Relaxed structures: Ca2Ru2O7

In Ca2Ru2O7, one O atom in 28 (next to 4 Ca) was replaced by S, Cl or Se. All runs used one cell of 44 atoms, in which the atoms and the lattice relaxed.

Ca2Ru2O7 (I41/amd), relaxed in r2SCAN:
{"group": "I4_1/amd", "origin": 2, "cell": {"a": 7.187, "c": 10.162}, "sites": [["Ca", "8c", 0, 0, 0], ["O", "4a", 0, 0.25, 0.875], ["O", "8e", 0, 0.25, 0.1824], ["O", "16g", 0.1927, 0.0573, 0.375], ["Ru", "8d", 0, 0, 0.5]]}

Ca2Ru2O7 (I41/amd), relaxed in HSE06:
{"group": "I4_1/amd", "origin": 2, "cell": {"a": 7.156, "c": 10.122}, "sites": [["Ca", "8c", 0, 0, 0], ["O", "4a", 0, 0.25, 0.875], ["O", "8e", 0, 0.25, 0.183], ["O", "16g", 0.1914, 0.0586, 0.375], ["Ru", "8d", 0, 0, 0.5]]}

S substituting for O (next to 4 Ca) in Ca2Ru2O7 (I41/amd), 1 in 28, relaxed in r2SCAN:
{"group": "P-4m2", "cell": {"a": 7.244, "c": 10.315}, "sites": [["Ca", "4j", 0, 0.2567, 0.8379], ["Ca", "4k", 0.2664, 0.5, 0.629], ["O", "1c", 0.5, 0.5, 0.5], ["O", "2e", 0, 0, 0.3105], ["O", "2f", 0.5, 0.5, 0.1992], ["O", "2g", 0, 0.5, 0.0684], ["O", "2g", 0, 0.5, 0.4278], ["O", "2g", 0, 0.5, 0.7259], ["O", "4h", 0.3142, 0.3142, 0], ["O", "4i", 0.1922, 0.1922, 0.5], ["O", "8l", 0.1987, 0.3031, 0.2504], ["Ru", "4j", 0, 0.2534, 0.3784], ["Ru", "4k", 0.248, 0.5, 0.1227], ["S", "1a", 0, 0, 0]]}

S substituting for O (next to 4 Ca) in Ca2Ru2O7 (I41/amd), 1 in 28, relaxed in PBEsol:
{"group": "P-4m2", "cell": {"a": 7.218, "c": 10.282}, "sites": [["Ca", "4j", 0, 0.2556, 0.8368], ["Ca", "4k", 0.2668, 0.5, 0.6294], ["O", "1c", 0.5, 0.5, 0.5], ["O", "2e", 0, 0, 0.3096], ["O", "2f", 0.5, 0.5, 0.1995], ["O", "2g", 0, 0.5, 0.0698], ["O", "2g", 0, 0.5, 0.4277], ["O", "2g", 0, 0.5, 0.7259], ["O", "4h", 0.3138, 0.3138, 0], ["O", "4i", 0.192, 0.192, 0.5], ["O", "8l", 0.1992, 0.3026, 0.2507], ["Ru", "4j", 0, 0.2532, 0.3782], ["Ru", "4k", 0.2483, 0.5, 0.1229], ["S", "1a", 0, 0, 0]]}

S substituting for O (next to 4 Ca) in Ca2Ru2O7 (I41/amd), 1 in 28, relaxed in HSE06:
{"group": "P-4m2", "cell": {"a": 7.212, "c": 10.31}, "sites": [["Ca", "4j", 0, 0.2519, 0.8316], ["Ca", "4k", 0.2714, 0.5, 0.6335], ["O", "1c", 0.5, 0.5, 0.5], ["O", "2e", 0, 0, 0.3148], ["O", "2f", 0.5, 0.5, 0.196], ["O", "2g", 0, 0.5, 0.0738], ["O", "2g", 0, 0.5, 0.4224], ["O", "2g", 0, 0.5, 0.7241], ["O", "4h", 0.3144, 0.3144, 0], ["O", "4i", 0.1932, 0.1932, 0.5], ["O", "8l", 0.1999, 0.3035, 0.2504], ["Ru", "4j", 0, 0.2558, 0.3808], ["Ru", "4k", 0.2465, 0.5, 0.1207], ["S", "1a", 0, 0, 0]]}

Cl substituting for O (next to 4 Ca) in Ca2Ru2O7 (I41/amd), 1 in 28, relaxed in r2SCAN:
{"group": "P-4m2", "cell": {"a": 7.245, "c": 10.291}, "sites": [["Ca", "4j", 0, 0.2597, 0.8387], ["Ca", "4k", 0.266, 0.5, 0.6285], ["Cl", "1a", 0, 0, 0], ["O", "1c", 0.5, 0.5, 0.5], ["O", "2e", 0, 0, 0.3054], ["O", "2f", 0.5, 0.5, 0.1973], ["O", "2g", 0, 0.5, 0.0656], ["O", "2g", 0, 0.5, 0.4285], ["O", "2g", 0, 0.5, 0.7271], ["O", "4h", 0.3119, 0.3119, 0], ["O", "4i", 0.1913, 0.1913, 0.5], ["O", "8l", 0.1983, 0.3019, 0.25], ["Ru", "4j", 0, 0.2534, 0.3779], ["Ru", "4k", 0.2484, 0.5, 0.1224]]}

Cl substituting for O (next to 4 Ca) in Ca2Ru2O7 (I41/amd), 1 in 28, relaxed in PBEsol:
{"group": "P-4m2", "cell": {"a": 7.219, "c": 10.26}, "sites": [["Ca", "4j", 0, 0.2584, 0.8374], ["Ca", "4k", 0.2665, 0.5, 0.629], ["Cl", "1a", 0, 0, 0], ["O", "1c", 0.5, 0.5, 0.5], ["O", "2e", 0, 0, 0.3049], ["O", "2f", 0.5, 0.5, 0.1977], ["O", "2g", 0, 0.5, 0.0678], ["O", "2g", 0, 0.5, 0.4283], ["O", "2g", 0, 0.5, 0.7272], ["O", "4h", 0.3117, 0.3117, 0], ["O", "4i", 0.1912, 0.1912, 0.5], ["O", "8l", 0.1991, 0.3014, 0.2504], ["Ru", "4j", 0, 0.2532, 0.3778], ["Ru", "4k", 0.2486, 0.5, 0.1227]]}

Cl substituting for O (next to 4 Ca) in Ca2Ru2O7 (I41/amd), 1 in 28, relaxed in HSE06:
{"group": "P-4m2", "cell": {"a": 7.214, "c": 10.295}, "sites": [["Ca", "4j", 0, 0.2535, 0.8313], ["Ca", "4k", 0.2721, 0.5, 0.6342], ["Cl", "1a", 0, 0, 0], ["O", "1c", 0.5, 0.5, 0.5], ["O", "2e", 0, 0, 0.3111], ["O", "2f", 0.5, 0.5, 0.1921], ["O", "2g", 0, 0.5, 0.0753], ["O", "2g", 0, 0.5, 0.423], ["O", "2g", 0, 0.5, 0.7256], ["O", "4h", 0.3101, 0.3101, 0], ["O", "4i", 0.1928, 0.1928, 0.5], ["O", "8l", 0.1999, 0.3014, 0.2509], ["Ru", "4j", 0, 0.2561, 0.381], ["Ru", "4k", 0.2459, 0.5, 0.12]]}

Se substituting for O (next to 4 Ca) in Ca2Ru2O7 (I41/amd), 1 in 28, relaxed in r2SCAN:
{"group": "P-4m2", "cell": {"a": 7.258, "c": 10.37}, "sites": [["Ca", "4j", 0, 0.2573, 0.8281], ["Ca", "4k", 0.2699, 0.5, 0.6293], ["O", "1c", 0.5, 0.5, 0.5], ["O", "2e", 0, 0, 0.3131], ["O", "2f", 0.5, 0.5, 0.1989], ["O", "2g", 0, 0.5, 0.0703], ["O", "2g", 0, 0.5, 0.4265], ["O", "2g", 0, 0.5, 0.7192], ["O", "4h", 0.3145, 0.3145, 0], ["O", "4i", 0.1929, 0.1929, 0.5], ["O", "8l", 0.1993, 0.3033, 0.251], ["Ru", "4j", 0, 0.2544, 0.3795], ["Ru", "4k", 0.2479, 0.5, 0.1224], ["Se", "1a", 0, 0, 0]]}

Se substituting for O (next to 4 Ca) in Ca2Ru2O7 (I41/amd), 1 in 28, relaxed in PBEsol:
{"group": "P-4m2", "cell": {"a": 7.231, "c": 10.335}, "sites": [["Ca", "4j", 0, 0.2564, 0.827], ["Ca", "4k", 0.2702, 0.5, 0.6296], ["O", "1c", 0.5, 0.5, 0.5], ["O", "2e", 0, 0, 0.3123], ["O", "2f", 0.5, 0.5, 0.1993], ["O", "2g", 0, 0.5, 0.0715], ["O", "2g", 0, 0.5, 0.4265], ["O", "2g", 0, 0.5, 0.7191], ["O", "4h", 0.314, 0.314, 0], ["O", "4i", 0.1928, 0.1928, 0.5], ["O", "8l", 0.1998, 0.3028, 0.2512], ["Ru", "4j", 0, 0.2541, 0.3792], ["Ru", "4k", 0.2482, 0.5, 0.1226], ["Se", "1a", 0, 0, 0]]}

Se substituting for O (next to 4 Ca) in Ca2Ru2O7 (I41/amd), 1 in 28, relaxed in HSE06:
{"group": "P-4m2", "cell": {"a": 7.225, "c": 10.363}, "sites": [["Ca", "4j", 0, 0.2538, 0.8226], ["Ca", "4k", 0.2745, 0.5, 0.6333], ["O", "1c", 0.5, 0.5, 0.5], ["O", "2e", 0, 0, 0.3171], ["O", "2f", 0.5, 0.5, 0.196], ["O", "2g", 0, 0.5, 0.0742], ["O", "2g", 0, 0.5, 0.4216], ["O", "2g", 0, 0.5, 0.717], ["O", "4h", 0.3144, 0.3144, 0], ["O", "4i", 0.194, 0.194, 0.5], ["O", "8l", 0.2001, 0.3037, 0.2507], ["Ru", "4j", 0, 0.2566, 0.3816], ["Ru", "4k", 0.2466, 0.5, 0.1205], ["Se", "1a", 0, 0, 0]]}
